Relaxed structures: WP

One point defect at a time was put into WP: W vacancy; P-on-W antisite; P interstitial. The perfect cell has 36 atoms. Its lattice was held, and the atoms relaxed.

A neutral W vacancy in WP (P-6m2), 36-atom cell, relaxed in r2SCAN (VASP):
{"group": "R3m", "cell": {"a": 9.708, "c": 19.155}, "sites": [["P", "9b", 0.1079, 0.5539, 0.4995], ["P", "9b", 0.108, 0.2161, 0.0005], ["P", "9b", 0.1082, 0.2165, 0.1656], ["P", "9b", 0.1085, 0.5543, 0.334], ["P", "9b", 0.1103, 0.2205, 0.5008], ["P", "9b", 0.1108, 0.2216, 0.3329], ["W", "3a", 0, 0, 0.2476], ["W", "3a", 0, 0, 0.416], ["W", "3a", 0, 0, 0.5843], ["W", "3a", 0, 0, 0.7508], ["W", "3a", 0, 0, 0.9182], ["W", "18c", 0.0006, 0.3322, 0.25], ["W", "18c", 0.0009, 0.3354, 0.0833]]}

A neutral P-on-W antisite in WP (P-6m2), 36-atom cell, relaxed in r2SCAN (VASP):
{"group": "R3m", "cell": {"a": 9.708, "c": 19.155}, "sites": [["P", "3a", 0, 0, 0.1105], ["P", "9b", 0.1034, 0.5517, 0.8314], ["P", "9b", 0.1094, 0.2188, 0.9999], ["P", "9b", 0.1097, 0.5548, 0.3325], ["P", "9b", 0.1098, 0.2196, 0.332], ["P", "9b", 0.1101, 0.5551, 0.4985], ["P", "9b", 0.1108, 0.2217, 0.5008], ["W", "3a", 0, 0, 0.2499], ["W", "3a", 0, 0, 0.4164], ["W", "3a", 0, 0, 0.5833], ["W", "3a", 0, 0, 0.7497], ["W", "3a", 0, 0, 0.917], ["W", "18c", 0.0021, 0.3336, 0.916], ["W", "18c", 0.0054, 0.3336, 0.4152]]}

A neutral P interstitial in WP (P-6m2), 36-atom cell, relaxed in r2SCAN (VASP):
{"group": "R3m", "cell": {"a": 9.708, "c": 19.155}, "sites": [["P", "3a", 0, 0, 0.9749], ["P", "9b", 0.21, 0.105, 0.3942], ["P", "9b", 0.2126, 0.1063, 0.2171], ["P", "9b", 0.2191, 0.4381, 0.7232], ["P", "9b", 0.2206, 0.4412, 0.5577], ["P", "9b", 0.2216, 0.4432, 0.2241], ["P", "9b", 0.2217, 0.4434, 0.3905], ["W", "9b", 0.0716, 0.5358, 0.6396], ["W", "9b", 0.106, 0.553, 0.8045], ["W", "9b", 0.1099, 0.2199, 0.3064], ["W", "9b", 0.1101, 0.2202, 0.8071], ["W", "9b", 0.1103, 0.5551, 0.307], ["W", "9b", 0.1103, 0.5552, 0.1417]]}
